VPSe (Immm)

This crystal was built from NbPSe (Immm) by replacing Nb by V.

Structure relaxed by PBEsol in a DFT program. Relaxed separately: the hybrid HSE06, the machine-learned potential SevenNet-0 and r2SCAN.

Computing times, on virtual CPUs of a shared AMD EPYC server
Method | k-points | One run
PBEsol | 11×11×11 | 1.8 min on 1 CPU
r2SCAN | 11×11×11 | 93 s on 1 CPU
HSE06 | 9×9×9 | 2.3 min on 12 CPUs
SevenNet-0 | n/a | under 1 s on 1 CPU
PBEsol+DMFT (w2dynamics) | 10×10×10 | not given
One run is the wall time to compute the 6-atom cell from scratch, at fixed geometry with those k-points, plus any analysis of its bands, orbitals and charges, which differs between methods. DMFT's k-points and times are for primitive cells, which can have fewer atoms, and one run covers its bands and all the iterations of its loop.

The formation energy's elemental references include orthorhombic P. HSE06 tends to make a metal's bands too wide and its moments too large, so a GGA is often nearer to measurement. The density of states is a broadened average over interpolated bands, and can be 20% or more from the value at the Fermi level itself. The spins were started parallel, and another order may lie lower.

Property | Method and value
Formation energy (eV/atom) | PBEsol gives −0.662, SevenNet-0 gives −0.583
Spin moment per atom (μB) | PBEsol gives 0.09, HSE06 gives 0.30, r2SCAN gives 0.26
Volume per atom (Å³) | PBEsol gives 14.82, SevenNet-0 gives 15.32
Bulk modulus (GPa) | PBEsol gives 137, SevenNet-0 gives 114
Density of states at E_F (states/eV per atom) | PBEsol gives 0.79, HSE06 gives 0.15, r2SCAN gives 0.37
Shear modulus (GPa) | PBEsol gives 94, SevenNet-0 gives 39
Debye temperature from elasticity (K) | PBEsol gives 530, SevenNet-0 gives 347
Highest phonon at Γ (cm⁻¹) | PBEsol gives 451, SevenNet-0 gives 326

It has no band gap in PBEsol, and the states at the Fermi level are mainly V d. It has none in HSE06 either. Dynamical mean-field theory (PBEsol+DMFT in w2dynamics; U = 4.9 eV and J = 0.64 eV on V d; a static U of 2 eV on P p and 3 eV on Se p) describes the paramagnet at 600 K. Such results depend on U and J, and some true Mott insulators stay metals. The paramagnet is a Fermi liquid. It has a mass enhancement of 1.3 and no large unscreened d moment.

At 0 K, PBEsol finds no imaginary vibration at the zone centre.

data_VPSe
_symmetry_space_group_name_H-M 'Immm'
_symmetry_Int_Tables_number 71
_cell_length_a 3.26
_cell_length_b 4.662
_cell_length_c 11.703
_cell_angle_alpha 90
_cell_angle_beta 90
_cell_angle_gamma 90
loop_
_atom_site_label
_atom_site_fract_x
_atom_site_fract_y
_atom_site_fract_z
P1 0 0.2417 0
Se1 0.5 0 0.2115
V1 0 0 0.3827